Relaxed structures: Ge2Si3

One point defect at a time was put into Ge2Si3: Si vacancy (site 3 of 6); Ge vacancy (next to 1 Ge and 3 Si). The perfect cell has 30 atoms. Its lattice was held, and the atoms relaxed.

A neutral Si vacancy (site 3 of 6) in Ge2Si3 (Cm), 30-atom cell, relaxed in PBEsol (GPAW):
29
Lattice="5.8702 3.3891 0.0017 0.001 6.7765 0.0009 0.0031 -2.2568 15.9635" pbc="T T T"
Ge 1.968 1.137 1.672
Ge 0.001 4.508 1.708
Ge 3.905 4.525 1.674
Si 0.002 0.014 2.524
Si 1.969 3.383 2.552
Si 3.904 6.771 2.553
Ge 1.977 3.375 4.996
Ge 5.87 3.41 4.98
Ge 3.893 6.763 4.997
Si 3.954 2.236 5.851
Si 1.916 5.624 5.854
Si 5.87 5.687 5.852
Si 3.988 2.212 8.245
Si 1.878 5.599 8.249
Si 5.868 5.727 8.246
Si 1.956 1.125 8.862
Si 3.911 4.513 8.863
Si 5.865 7.896 9.444
Si 1.964 1.136 11.201
Si 3.916 4.522 11.202
Si 0.006 -0.169 11.737
Si 1.803 3.483 11.734
Si 4.081 6.871 11.726
Ge 0.006 -0.03 14.181
Ge 1.922 3.415 14.18
Ge 3.963 6.805 14.175
Ge 3.911 2.271 15.138
Ge 1.974 5.66 15.137
Ge 0.006 2.257 15.16

A neutral Ge vacancy (next to 1 Ge and 3 Si) in Ge2Si3 (Cm), 30-atom cell, relaxed in PBEsol (GPAW):
29
Lattice="5.8702 3.3891 0.0017 0.001 6.7765 0.0009 0.0031 -2.2568 15.9635" pbc="T T T"
Ge 1.961 1.158 1.445
Ge 3.922 4.542 1.445
Ge 0.01 4.559 1.429
Si 0.009 0.043 2.276
Si 1.969 3.415 2.266
Si 3.917 6.802 2.26
Ge 0.003 -0.009 4.715
Ge 1.942 3.403 4.708
Ge 3.935 6.791 4.704
Si 0.002 2.26 5.568
Si 3.909 2.268 5.55
Si 1.968 5.657 5.551
Si 3.91 2.259 7.926
Si 1.962 5.648 7.926
Si 5.87 5.639 7.959
Si 1.969 1.121 8.727
Si 3.901 4.508 8.727
Si 5.872 7.914 8.716
Si 1.969 1.11 11.115
Si 3.896 4.497 11.115
Si 5.869 7.903 11.108
Si 1.921 3.356 11.908
Si 5.868 3.405 11.882
Si 3.944 6.744 11.901
Ge 5.864 3.806 14.333
Ge 1.573 3.155 14.379
Ge 4.303 6.533 14.364
Ge 3.92 2.242 14.928
Ge 1.955 5.645 14.928
